Relaxed structures: In2GaSb3

In In2GaSb3, every Ga atom was replaced by B, Al or Au. Each began in the structure of In2GaSb3, and the atoms and the lattice relaxed within its symmetry.

In2GaSb3 (Imm2), relaxed in PBE+rVV10L (VASP):
{"group": "Imm2", "cell": {"a": 4.557, "b": 13.686, "c": 6.466}, "sites": [["Ga", "2b", 0, 0.5, 0.0003], ["In", "4d", 0, 0.1645, 0.0004], ["Sb", "2a", 0, 0, 0.2714], ["Sb", "4d", 0, 0.34, 0.2387]]}

In2GaSb3 (Imm2), relaxed in PBE+D3 (CP2K):
{"group": "Imm2", "cell": {"a": 4.564, "b": 13.705, "c": 6.471}, "sites": [["Ga", "2b", 0, 0.5, 0.9995], ["In", "4d", 0, 0.1644, 0.9997], ["Sb", "2a", 0, 0, 0.7291], ["Sb", "4d", 0, 0.3397, 0.761]]}

In2BSb3 (Imm2), relaxed in PBE+D3 (CP2K):
{"group": "Imm2", "cell": {"a": 4.278, "b": 12.968, "c": 6.27}, "sites": [["B", "2b", 0, 0.5, 0.0064], ["In", "4d", 0, 0.1601, 0.0027], ["Sb", "2a", 0, 0, 0.3124], ["Sb", "4d", 0, 0.3545, 0.213]]}

In2AlSb3 (Imm2), relaxed in PBE+D3 (CP2K):
{"group": "Imm2", "cell": {"a": 4.566, "b": 13.693, "c": 6.465}, "sites": [["Al", "2b", 0, 0.5, 0.0001], ["In", "4d", 0, 0.1644, 0.0002], ["Sb", "2a", 0, 0, 0.2718], ["Sb", "4d", 0, 0.3398, 0.2388]]}

In2AuSb3 (Imm2), relaxed in PBE+rVV10L (VASP):
{"group": "Imm2", "cell": {"a": 4.685, "b": 14.219, "c": 6.046}, "sites": [["Au", "2b", 0, 0.5, 0.0035], ["In", "4d", 0, 0.1596, 0.0009], ["Sb", "2a", 0, 0, 0.2915], ["Sb", "4d", 0, 0.3373, 0.2266]]}

In2AuSb3 (Imm2), relaxed in PBE+D3 (CP2K):
{"group": "Imm2", "cell": {"a": 4.698, "b": 14.246, "c": 5.981}, "sites": [["Au", "2b", 0, 0.5, 0.0058], ["In", "4d", 0, 0.1583, 0.9998], ["Sb", "2a", 0, 0, 0.2912], ["Sb", "4d", 0, 0.3357, 0.2267]]}

In2AuSb3 (Imm2), held on the lattice of In2GaSb3, relaxed in r2SCAN (VASP):
{"group": "Imm2", "cell": {"a": 4.542, "b": 13.607, "c": 6.413}, "sites": [["Au", "2b", 0, 0.5, 0.9921], ["In", "4d", 0, 0.1647, 0.0023], ["Sb", "2a", 0, 0, 0.2772], ["Sb", "4d", 0, 0.3416, 0.238]]}

In2AuSb3 (Imm2), held on the lattice of In2GaSb3, relaxed in PBEsol (Quantum ESPRESSO):
{"group": "Imm2", "cell": {"a": 4.519, "b": 13.525, "c": 6.367}, "sites": [["Au", "2b", 0, 0.5, 0.9918], ["In", "4d", 0, 0.1647, 0.0026], ["Sb", "2a", 0, 0, 0.2776], ["Sb", "4d", 0, 0.3418, 0.2377]]}

In2AuSb3 (Imm2), held on the lattice of In2GaSb3, relaxed in PBE+D3 (CP2K):
{"group": "Imm2", "cell": {"a": 4.58, "b": 13.711, "c": 6.452}, "sites": [["Au", "2b", 0, 0.5, 0.993], ["In", "4d", 0, 0.164, 0.002], ["Sb", "2a", 0, 0, 0.2763], ["Sb", "4d", 0, 0.3407, 0.2383]]}
